Crystal record: Zr2TiSnS2Se6 (Cm)

This crystal was built from ZrSnSSe3 (Cm; itself made from SnSe2 by substitution) by making a 1 + 1 superlattice of Sn and Ti (001) planes (on the ordered crystal's own axes).

Structure relaxed by r2SCAN+D3(BJ) in our DFT code. Relaxed separately: the hybrid HSE06+D3(BJ) (our DFT code) and rVV10 (our DFT code).

Computing times, on virtual CPUs of a shared AMD EPYC server
Method | k-points | One run
r2SCAN+D3(BJ) (our DFT code) | 8×8×8 | 3 min on 6 CPUs
r2SCAN+D3(BJ) (VASP) | 8×8×8 | not given
rVV10 (our DFT code) | 8×8×8 | 2.5 min on 4 CPUs
r2SCAN (our DFT code) | 8×8×8 | 3.3 min on 4 CPUs
HISS (our DFT code) | 5×5×5 | 2 min on 8 CPUs
HSE06+D3(BJ) (our DFT code) | 8×8×8 | 3 min on 16 CPUs
One run is the wall time to compute the 12-atom cell from scratch, at fixed geometry with those k-points, plus any analysis of its bands, orbitals and charges, which differs between methods.

The formation energy's elemental references include the S8 molecule. HSE06+D3(BJ) (our DFT code): In tests on layered crystals, this functional made a layer's own lattice about 1% too small, and put the layers about 3% too close. The density of states is a broadened average over interpolated bands, and can be 20% or more from the value at the Fermi level itself.

{"space_group": "Cm (No. 8)", "abc_angstrom": [13.817, 3.703, 12.874], "angles": [90, 117.39, 90], "sites": [["S", "2a", 0.6157, 0, 0.9885], ["S", "2a", 0.6117, 0, 0.469], ["Se", "2a", 0.3742, 0, 0.5302], ["Se", "2a", 0.3753, 0, 0.01], ["Se", "2a", 0.8839, 0, 0.779], ["Se", "2a", 0.8635, 0, 0.2602], ["Se", "2a", 0.1389, 0, 0.7327], ["Se", "2a", 0.1243, 0, 0.2222], ["Zr", "2a", 0.5199, 0, 0.7704], ["Zr", "2a", 0.4944, 0, 0.2416], ["Ti", "2a", 0.0029, 0, 0.0002], ["Sn", "2a", 0.9952, 0, 0.4961]]}

Method | Band gap (eV) | Formation energy (eV/atom) | Volume per atom (Å³) | Density of states within 0.4 eV of E_F (states/eV per atom)
r2SCAN+D3(BJ) | 0.18 | −1.242 | 24.37 | n/a
HSE06+D3(BJ) | 0.35 | −1.221 | 22.77 | n/a
rVV10 | 0.00 | −1.041 | 24.96 | 0.23

The hybrid HISS in our DFT code disagrees on the band gap, giving 0.85 eV.